Computed properties of NiVO4 (Imma)

The starting structure is a calculated one from the Alexandria database (agm002173999).

Structure relaxed by r2SCAN in the program VASP. Also run on that structure: the hybrid HSE06 (VASP). Relaxed separately: PBEsol (Quantum ESPRESSO) and the machine-learned potential CHGNet 0.3.0.

Computing times, on virtual CPUs of a shared Intel Xeon server
Method | k-points | One run
r2SCAN (VASP) | 7×7×7 | not given
r2SCAN (GPAW) | 7×7×7 | 17 min on 8 CPUs
PBEsol (Quantum ESPRESSO) | 7×7×7 | not given
HSE06 (VASP) | 4×4×4 | not given
CHGNet 0.3.0 | n/a | under 1 s on 1 CPU
PBEsol+DMFT (w2dynamics) | 8×8×8 | not given
One run is the wall time to compute the 12-atom cell from scratch, at fixed geometry with those k-points, plus any analysis of its bands, orbitals and charges, which differs between methods. DMFT's k-points and times are for primitive cells, which can have fewer atoms, and one run covers its bands and all the iterations of its loop.

The density of states is a broadened average over interpolated bands, and can be 20% or more from the value at the Fermi level itself. The spins were started parallel, and another order may lie lower.

{"space_group": "Imma (No. 74)", "abc_angstrom": [5.701, 6.12, 6.708], "angles": [90, 90, 90], "sites": [["O", "8h", 0, 0.0527, 0.24], ["O", "8i", 0.2396, 0.25, 0.5604], ["V", "4e", 0, 0.25, 0.7111], ["Ni", "4c", 0.25, 0.25, 0.25]]}

Property | Method and value
Band gap (eV) | r2SCAN gives 0.26, HSE06 gives 1.73, PBEsol gives 0.00
Formation energy (eV/atom) | r2SCAN gives −1.867
Spin moment per atom (μB) | r2SCAN gives 0.17, HSE06 gives 0.17, PBEsol gives 0.00
Volume per atom (Å³) | r2SCAN gives 9.75, CHGNet 0.3.0 gives 10.33
Bulk modulus (GPa) | CHGNet 0.3.0 gives 81
Density of states within 0.4 eV of E_F (states/eV per atom) | PBEsol gives 0.52

The r2SCAN gap is so narrow that the bands may be crossed or inverted. Dynamical mean-field theory (PBEsol+DMFT in w2dynamics; U = 8.9 eV and J = 0.93 eV on Ni d; U = 5.8 eV and J = 0.64 eV on V d; a static U of 8 eV on O p) describes the paramagnet at 600 K. Such results depend on U and J, and a gap is typically 0.6 eV off. The paramagnet is an insulator, whose states are 58% V and Ni d just below the gap and 57% just above. It has a gap of about 0.3 eV and unscreened d moments of up to 0.9 μB.

At 0 K, CHGNet 0.3.0 finds no imaginary vibration at the zone centre.